HfNi5RuZn (Amm2)

HfNi5RuZn was modelled from TiNi6Zn (P-6m2) by replacing Ti by Hf, then replacing 16.7% of the Ni by Ru in an ordered pattern.

How was it computed?
r2SCAN: meta-GGA DFT, gave the structure
PBEsol: plane-wave DFT, relaxed for itself
MACE-MPA-0: machine-learned potential, relaxed for itself

Computing times, on virtual CPUs of a shared AMD EPYC server
Method | k-points | One run
r2SCAN | 8×8×9 | 2.2 min on 1 CPU
PBEsol | 8×8×9 | 79 s on 1 CPU
MACE-MPA-0 | n/a | under 1 s on 1 CPU
One run is the wall time to compute the 8-atom cell from scratch, at fixed geometry with those k-points, plus any analysis of its bands, orbitals and charges, which differs between methods.

The properties listed below are for a state with no moment on Ni. The density of states is a broadened average over interpolated bands, and can be 20% or more from the value at the Fermi level itself.

Where are the atoms?
The crystal is orthorhombic, Amm2 (No. 38), with a = 4.159 Å, b = 5.222 Å, c = 9.111 Å. Its sites are Hf 2a (0, 0, 0.997); Ru 2a (0, 0, 0.503); Ni 4d (0, 0.245, 0.250), 2b (1/2, 0, 0.170), 4e (1/2, 0.230, 0.408); Zn 2b (1/2, 0, 0.679).

What is known of its stability?
At 0 K, PBEsol finds no imaginary vibration at the zone centre. Its r2SCAN energy of mixing from HfNi6Zn and HfRu6Zn in the P-6m2 structure is +27 meV/atom.

What does the calculation predict?
Property | Method and value
Formation energy (eV/atom) | r2SCAN gives −0.153, PBEsol gives −0.184, MACE-MPA-0 gives −0.207
Volume per atom (Å³) | r2SCAN gives 12.37, PBEsol gives 12.23, MACE-MPA-0 gives 12.78
Bulk modulus (GPa) | r2SCAN gives 200, PBEsol gives 204, MACE-MPA-0 gives 167
Density of states within 0.4 eV of E_F (states/eV per atom) | r2SCAN gives 1.00, PBEsol gives 1.08
Shear modulus (GPa) | r2SCAN gives 51, PBEsol gives 58, MACE-MPA-0 gives 56

It has no band gap in r2SCAN, and the states at the Fermi level are mainly Ni d.